Relaxed structures: GeSSe

The amount of Ga in GeSSe was varied, by putting it in place of one Ge atom in cells of 36, 24 and 12 atoms. In each cell the atoms and the lattice relaxed.

GeSSe (Cc), relaxed in PBE+D3 (CP2K):
{"group": "Cc", "cell": {"a": 7.979, "b": 8.026, "c": 6.155, "beta": 128.54}, "sites": [["Ge", "4a", 0.3714, 0.3796, 0], ["S", "4a", 0.2523, 0.3822, 0.2497], ["Se", "4a", 0.2513, 0.122, 0.7503]]}

Ga substituting for Ge in GeSSe (Cc), 8.33% Ga, relaxed in PBE (GPAW):
36
Lattice="-6.1637 8.2425 0.0681 -1.8897 4.1171 -9.5219 -9.684 -4.1497 3.2757" pbc="T T T"
Ga -4.306 5.116 -8.654
S -5.274 3.159 -7.897
S -8.346 5.008 -7.931
Se -5.063 7.303 -7.847
Se -8.16 9.255 -7.83
Ge -7.805 0.956 -5.486
Ge -10.869 7.215 -5.456
Ge -7.78 9.25 -5.458
Ge -17.052 7.241 -5.345
S -5.654 0.882 -4.781
S -8.722 7.311 -4.756
S -11.785 0.881 -4.666
Se -8.606 3.06 -4.656
Se -2.439 3.113 -4.739
Se -5.51 5.166 -4.692
S -14.87 7.254 -4.713
Se -11.689 5.113 -4.623
Ge -2.036 3.084 -2.366
Ge -8.183 3.094 -2.296
Ge -5.107 5.132 -2.322
Ge -14.382 3.128 -2.229
Ge -11.277 5.111 -2.248
Se -2.813 1 -1.555
S -6.035 3.199 -1.588
S -9.122 5.017 -1.559
Se -9.032 1.01 -1.476
S -12.235 3.212 -1.491
Se -5.937 7.216 -1.471
S -15.343 5.007 -1.407
Se -12.073 7.211 -1.416
Ge -5.475 -1.039 0.898
Ge -8.602 0.974 0.89
S -9.564 -0.935 1.622
S -12.645 0.869 1.656
Se -9.425 3.073 1.707
Se -12.57 5.137 1.757

Ga substituting for Ge in GeSSe (Cc), 8.33% Ga, relaxed in PBE+D3 (CP2K):
36
Lattice="-6.1303 7.8837 0.2879 -1.5361 3.939 -9.3199 -9.7436 -3.9681 3.5784" pbc="T T T"
Ga -3.981 4.885 -8.391
S -4.9 2.958 -7.566
Se -4.813 7.043 -7.605
S -7.953 4.859 -7.477
Se -7.902 8.797 -7.474
Ge -7.555 0.914 -5.114
Ge -7.532 8.842 -5.1
Ge -10.604 6.902 -4.977
Ge -16.769 6.943 -4.653
Se -2.302 3.04 -4.632
Se -5.356 4.871 -4.476
S -5.398 0.902 -4.447
Se -8.423 3.005 -4.324
S -8.443 6.918 -4.337
Se -11.501 4.815 -4.186
S -11.523 0.922 -4.149
S -14.584 6.887 -4.05
Ge -1.935 2.958 -2.252
Ge -4.985 4.909 -2.1
Ge -8.042 2.966 -1.956
Ge -11.124 4.877 -1.806
Ge -14.209 2.991 -1.683
Se -2.823 0.906 -1.483
S -5.883 2.993 -1.297
Se -5.914 6.966 -1.29
Se -8.978 0.905 -1.178
S -8.96 4.87 -1.159
S -12.051 2.995 -0.992
Se -12.014 6.951 -1.013
S -15.137 4.858 -0.811
Ge -5.467 -0.994 1.082
Ge -8.575 0.928 1.193
S -9.512 -0.958 1.998
Se -9.476 3.008 1.976
S -12.573 0.911 2.131
Se -12.598 4.847 2.138

Ga substituting for Ge in GeSSe (Cc), 12.5% Ga, spin-polarized, relaxed in PBE (GPAW):
24
Lattice="0.0014 8.1924 0.0043 7.0276 -0.002 -6.504 -8.8448 -4.0993 -3.0247" pbc="T T T"
Ge -1.139 3.126 -8.711
S 1.049 3.15 -8.088
S -2.015 -3.177 -7.953
Se 1.155 -1.004 -7.931
Se -1.939 0.984 -7.92
Ga 4.613 1.013 -5.618
Ge -4.682 -0.959 -5.492
Ge 1.564 -1.022 -5.543
Ge -1.564 0.986 -5.541
S 0.587 0.908 -4.85
S -2.528 -0.913 -4.787
Se 3.818 3.19 -4.817
S 3.662 7.253 -4.822
Se -5.502 -3.062 -4.668
S -5.65 0.911 -4.656
Se -2.408 3.081 -4.747
Se 0.61 5.114 -4.743
Ge -2.02 3.046 -2.373
Ge 1.064 5.086 -2.382
Ge -5.073 5.094 -2.3
S 0.128 3.161 -1.652
S -2.921 4.983 -1.614
Se -2.818 0.967 -1.538
Se 0.219 7.175 -1.55

Ga substituting for Ge in GeSSe (Cc), 12.5% Ga, spin-polarized, relaxed in PBE+D3 (CP2K):
24
Lattice="-0.0005 7.8509 0.0036 7.2034 -0.0029 -6.6467 -8.68 -3.9264 -2.6746" pbc="T T T"
Ge -0.838 3.004 -8.534
Se 1.383 -0.879 -7.901
S 1.352 2.973 -7.935
Se -1.707 0.876 -7.779
S -1.691 -2.978 -7.722
Ga 4.777 0.965 -5.68
Ge 1.754 -0.971 -5.507
Ge -1.356 0.937 -5.397
Ge -4.454 -0.915 -5.25
Se 3.902 3.114 -4.925
S 0.804 0.943 -4.752
Se 0.717 4.846 -4.753
S 3.861 6.891 -4.838
S -2.289 -0.952 -4.596
Se -2.296 3.001 -4.635
Se -5.351 -2.997 -4.458
S -5.396 0.936 -4.357
Ge 1.142 4.867 -2.386
Ge -1.93 2.918 -2.258
Ge -4.961 4.885 -2.086
S 0.23 2.963 -1.587
Se 0.222 6.94 -1.589
Se -2.796 0.856 -1.452
S -2.803 4.837 -1.435

Ga substituting for Ge in GeSSe (Cc), 25% Ga, spin-polarized, relaxed in PBE (GPAW):
12
Lattice="-3.6446 -4.0125 3.3068 -3.5251 3.9252 3.3153 -5.3054 -0.0823 -6.2447" pbc="T T T"
S -5.635 0.878 -4.506
Ge -8.245 3.012 -2.126
Se -2.659 0.708 -1.518
Se -5.902 -0.986 -1.414
Se -9.026 0.855 -1.376
Ge -5.518 -1.169 0.957
Ge -8.682 0.849 0.999
Ga -2.508 0.959 0.95
S -9.685 -1.035 1.743
S -3.452 -0.982 1.753
S -6.563 0.67 1.776
Se -6.919 -0.808 5.03

Ga substituting for Ge in GeSSe (Cc), 25% Ga, spin-polarized, relaxed in PBE+D3 (CP2K):
12
Lattice="-3.6659 -3.8706 3.3755 -3.5973 3.8247 3.3739 -5.0171 -0.0424 -5.9776" pbc="T T T"
S -5.338 0.92 -4.267
Ge -8.045 2.952 -1.837
Se -2.711 0.689 -1.461
Se -5.806 -0.855 -1.237
Se -8.883 0.81 -1.087
Ga -2.504 0.926 0.98
Ge -5.476 -1.078 1.147
Ge -8.565 0.886 1.293
S -3.384 -0.983 1.864
S -6.426 0.788 2.002
S -9.509 -0.99 2.104
Se -7 -0.745 5.129
